Computed properties of LuPtGe3 (I4mm)

LuPtGe3 was derived from LaPtGe3 (I4mm) by replacing La by Lu.

We optimised the atoms and lattice with plane-wave r2SCAN in our DFT code, keeping the symmetry. For comparison we relaxed it with PBEsol (our DFT code).

Computing times, on virtual CPUs of a shared AMD EPYC server
Method | k-points | One run
r2SCAN (our DFT code) | 9×9×9 | 67 s on 1 CPU
PBEsol (our DFT code) | 9×9×9 | 33 s on 1 CPU
MS2 (GPAW) | 9×9×9 | not given
r2SCAN-L (VASP) | 9×9×9 | not given
HSE06 (our DFT code) | 7×7×7 | 70 s on 4 CPUs
One run is the wall time to compute the 5-atom cell from scratch, at fixed geometry with those k-points, plus any analysis of its bands, orbitals and charges, which differs between methods.

A machine-learned potential finds that this structure, once disturbed, distorts and gains at least 18 meV per atom. The plasma energy is the unscreened one, from the bands' slopes on the Fermi surface, which was sampled on a fine grid of its own, and not on the k-mesh. It is not the plasmon's energy, which is shifted by transitions between bands. Among metals that have been measured, Drude fits to optical data mostly come within 10% of such values for simple and noble metals. They are up to about 40% lower for transition metals and their compounds, and lower still for strongly correlated ones. The mean over directions is a root mean square, and can be far from the value in any one direction: here the values in the basal plane and along c differ by a factor of up to 1.9. Spin-orbit coupling can matter with Pt: in tests on metals with 5d elements, it lowered the plasma energy by 5% typically and 17% at most. The product ρλ of resistivity and mean free path follows from the Fermi surface alone, which was sampled on a fine grid of its own, and not on the k-mesh. It assumes one mean free path λ for all electrons, and gives neither ρ nor λ by itself. The smaller it is, the less resistivity a thin film's or wire's surfaces add. As a guide to real films it is rough: among metals that have been measured, fits to resistivity against thickness match it for some, and are larger for most, at times tenfold. The mean over directions is a harmonic one, and can be far from the value in any one direction: here the values in the basal plane and along c differ by a factor of up to 2.7. Spin-orbit coupling can matter with Pt: in tests on W and Pt, it raised ρλ by 10 to 25%.

The crystal is tetragonal, I4mm (No. 107), with a = 4.424 Å, c = 9.763 Å. Its sites are Ge 2a (0, 0, 0.407), 4b (0, 1/2, 0.264); Lu 2a (0, 0, 0.996); Pt 2a (0, 0, 0.652).

Formation energy (eV/atom): r2SCAN gives −0.453, PBEsol gives −0.487
Volume per atom (Å³): r2SCAN gives 19.11, PBEsol gives 18.85
Drude plasma energy (mean over directions), in eV: r2SCAN gives 4.95, PBEsol gives 4.95
Resistivity times mean free path, ρλ (mean over directions), in 10⁻¹⁶ Ω m²: r2SCAN gives 18.0, PBEsol gives 15.9

It has no band gap in r2SCAN. It has none in HSE06 either.

At 0 K, the machine-learned potential PET-OMat-S finds it unstable against strain.